In4AlGaP4Sb2 (Cm)

This crystal was derived from In2AlP2Sb (Imm2; itself made from InP by substitution) by replacing 50% of the Al by Ga in an ordered pattern.

r2SCAN: meta-GGA DFT (VASP), gave the structure
HSE06@PBE: hybrid DFT (GPAW), at the r2SCAN geometry
PBEsol: plane-wave DFT (VASP), relaxed for itself

Computing times, on virtual CPUs of a shared Intel Xeon server
Method | k-points | One run
r2SCAN (VASP) | 4×4×4 | not given
PBEsol (VASP) | 4×4×4 | not given
LAK (VASP) | 4×4×4 | not given
HSE06@PBE (GPAW) | 2×2×2 | 81 s on 4 CPUs
One run is the wall time to compute the 12-atom cell from scratch, at fixed geometry with those k-points, plus any analysis of its bands, orbitals and charges, which differs between methods.

Spin-orbit coupling is left out of the properties listed below, though the crystal holds Sb. The formation energy's elemental references include orthorhombic P.

data_In4AlGaP4Sb2
_symmetry_space_group_name_H-M 'Cm'
_symmetry_Int_Tables_number 8
_cell_length_a 7.345
_cell_length_b 12.572
_cell_length_c 7.345
_cell_angle_alpha 90
_cell_angle_beta 109.55
_cell_angle_gamma 90
loop_
_atom_site_label
_atom_site_fract_x
_atom_site_fract_y
_atom_site_fract_z
Ga1 0.5155 0 0.4843
Al1 0.0188 0 0.9814
P1 0.1191 0.3391 0.3807
P2 0.1201 0.1615 0.8801
In1 0.4907 0.3241 0.5086
In2 0.4915 0.1756 0.0092
Sb1 0.637 0 0.8639
Sb2 0.1359 0 0.3631

Method | Band gap (eV) | Formation energy (eV/atom) | Volume per atom (Å³) | Harmonic-mean electron mass (m_e)
r2SCAN | 0.88 | −0.354 | 26.63 | 0.075
HSE06@PBE | 1.12 | n/a | n/a | n/a
PBEsol | 0.44 | −0.200 | 26.31 | 0.047

In r2SCAN the gap is direct in this ordered cell; the valence edge is mainly Sb p and P p; the conduction edge is mainly In s and P s.

At 0 K, the machine-learned potential PET-OMAD-S finds no imaginary vibration at the zone centre.